Pt3Cu7 (C2/m)

The starting structure is a calculated one from the Alexandria database (agm003291117).

The geometry is from r2SCAN (our DFT code, 500 eV cutoff) under symmetry constraints. Single-point runs followed with the hybrid HSE06 (our DFT code). Values from PBEsol (our DFT code) and the machine-learned potential PET-OMat-S follow a separate relaxation.

Computing times, on virtual CPUs of a shared AMD EPYC server
Method | k-points | One run
r2SCAN (our DFT code) | 10×10×7 | 2.2 min on 2 CPUs
r2SCAN (VASP) | 10×10×7 | not given
PBEsol (our DFT code) | 10×10×7 | 82 s on 2 CPUs
HSE06 (our DFT code) | 10×10×7 | 3 min on 16 CPUs
PET-OMat-S | n/a | under 1 s on 1 CPU
One run is the wall time to compute the 10-atom cell from scratch, at fixed geometry with those k-points, plus any analysis of its bands, orbitals and charges, which differs between methods.

HSE06 tends to make a metal's bands too wide and its moments too large, so a GGA is often nearer to measurement. The density of states is a broadened average over interpolated bands, and can be 20% or more from the value at the Fermi level itself.

Property | r2SCAN | HSE06 | PBEsol | PET-OMat-S
Formation energy (eV/atom) | −0.155 | n/a | −0.124 | −0.140
Volume per atom (Å³) | 12.72 | n/a | 12.54 | 13.05
Bulk modulus (GPa) | n/a | n/a | 204 | 175
Density of states at E_F (states/eV per atom) | 0.39 | 0.24 | 0.44 | n/a
Shear modulus (GPa) | n/a | n/a | 64 | 58
Debye temperature from elasticity (K) | n/a | n/a | 314 | 298
Highest phonon at Γ (cm⁻¹) | n/a | n/a | 242 | 227

It has no band gap in r2SCAN, and the states at the Fermi level are mainly Pt d and Cu d. It has none in HSE06 either.

At 0 K, PBEsol finds no imaginary vibration at the zone centre.

data_Pt3Cu7
_symmetry_space_group_name_H-M 'C2/m'
_symmetry_Int_Tables_number 12
_cell_length_a 13.355
_cell_length_b 3.751
_cell_length_c 5.217
_cell_angle_alpha 90
_cell_angle_beta 103.27
_cell_angle_gamma 90
loop_
_atom_site_label
_atom_site_fract_x
_atom_site_fract_y
_atom_site_fract_z
Cu1 0 0 0.5
Cu2 0.1997 0 0.101
Cu3 0.4007 0 0.1949
Cu4 0.5985 0 0.3038
Pt1 0 0 0
Pt2 0.1964 0 0.6079